Pt4Au2InGa (P4/mmm)

Pt4Au2InGa was modelled from Pt2AgGa (P4/mmm) by making a 2 + 2 superlattice of Ga and In (001) planes, then replacing Ag by Au.

The geometry is from r2SCAN (VASP, 500 eV cutoff) under symmetry constraints. Values from PBEsol (VASP), the machine-learned potential PET-MAD-S 1.6 and BEEF-vdW (VASP) follow a separate relaxation.

Computing times, on virtual CPUs of a shared AMD EPYC server
Method | k-points | One run
r2SCAN (VASP) | 11×11×1 | not given
r2SCAN (GPAW) | 11×11×1 | 3.8 min on 8 CPUs
PBEsol (VASP) | 11×11×1 | not given
BEEF-vdW (VASP) | 11×11×1 | not given
PET-MAD-S 1.6 | n/a | under 1 s on 1 CPU
One run is the wall time to compute the 16-atom cell from scratch, at fixed geometry with those k-points, plus any analysis of its bands, orbitals and charges, which differs between methods.

BEEF-vdW is a GGA with nonlocal correlation for dispersion forces, fitted with surface chemistry in mind. The density of states is a broadened average over interpolated bands, and can be 20% or more from the value at the Fermi level itself.

Property | Method and value
Formation energy (eV/atom) | r2SCAN gives −0.324, PBEsol gives −0.289, PET-MAD-S 1.6 gives −0.340, BEEF-vdW gives −0.279
Volume per atom (Å³) | r2SCAN gives 16.23, PBEsol gives 15.87, PET-MAD-S 1.6 gives 16.29, BEEF-vdW gives 16.99
Bulk modulus (GPa) | PET-MAD-S 1.6 gives 158
Density of states within 0.4 eV of E_F (states/eV per atom) | r2SCAN gives 0.29, PBEsol gives 0.31, BEEF-vdW gives 0.32

It has no band gap in r2SCAN.

At 0 K, PET-MAD-S 1.6 finds no imaginary vibration in a supercell of 64 atoms.

The crystal is tetragonal (P4/mmm). Its primitive cell in POSCAR format:
Pt4Au2InGa
1.0
-2.9488 0 0
0 -2.9488 0
0 0 29.858
In Ga Au Pt
2 2 4 8
Direct
0.5 0.5 0.1207
0.5 0.5 0.3793
0.5 0.5 0.6293
0.5 0.5 0.8707
0.5 0.5 0.9912
0.5 0.5 0.25
0.5 0.5 0.5088
0.5 0.5 0.75
0 0 0.0577
0 0 0.3164
0 0 0.5767
0 0 0.8181
0 0 0.1836
0 0 0.4423
0 0 0.6819
0 0 0.9233